Relaxed structures: BaAl5O9

In BaAl5O9, one O atom in 18 (site 1 of 3) was replaced by C or S. All runs used one cell of 30 atoms, in which the atoms and the lattice relaxed.

BaAl5O9 (P63/mmc), relaxed in PBE (VASP):
{"group": "P6_3/mmc", "cell": {"a": 5.702, "c": 13.514}, "sites": [["Al", "4e", 0, 0, 0.1207], ["Al", "6g", 0, 0.5, 0], ["Ba", "2c", "1/3", "2/3", 0.25], ["O", "2b", 0, 0, 0.25], ["O", "4f", "1/3", "2/3", 0.5663], ["O", "12k", 0.1716, 0.3432, 0.0803]]}

C substituting for O (site 1 of 3) in BaAl5O9 (P63/mmc), 1 in 18, relaxed in PBE (VASP):
{"group": "P-6m2", "cell": {"a": 5.737, "c": 13.584}, "sites": [["Al", "2g", 0, 0, 0.1274], ["Al", "2g", 0, 0, 0.3548], ["Al", "6n", 0.0057, 0.5028, 0.2502], ["Ba", "1c", "1/3", "2/3", 0], ["Ba", "1f", "2/3", "1/3", 0.5], ["C", "1b", 0, 0, 0.5], ["O", "1a", 0, 0, 0], ["O", "2h", "1/3", "2/3", 0.3183], ["O", "2i", "2/3", "1/3", 0.1882], ["O", "6n", 0.1694, 0.3389, 0.172], ["O", "6n", 0.3478, 0.1739, 0.3333]]}

S substituting for O (site 1 of 3) in BaAl5O9 (P63/mmc), 1 in 18, relaxed in PBE (VASP):
{"group": "P-6m2", "cell": {"a": 5.719, "c": 14.161}, "sites": [["Al", "2g", 0, 0, 0.1226], ["Al", "2g", 0, 0, 0.3411], ["Al", "6n", 0.0007, 0.5003, 0.2399], ["Ba", "1c", "1/3", "2/3", 0], ["Ba", "1f", "2/3", "1/3", 0.5], ["O", "1a", 0, 0, 0], ["O", "2h", "1/3", "2/3", 0.3026], ["O", "2i", "2/3", "1/3", 0.1766], ["O", "6n", 0.1705, 0.341, 0.1634], ["O", "6n", 0.3473, 0.1737, 0.3166], ["S", "1b", 0, 0, 0.5]]}
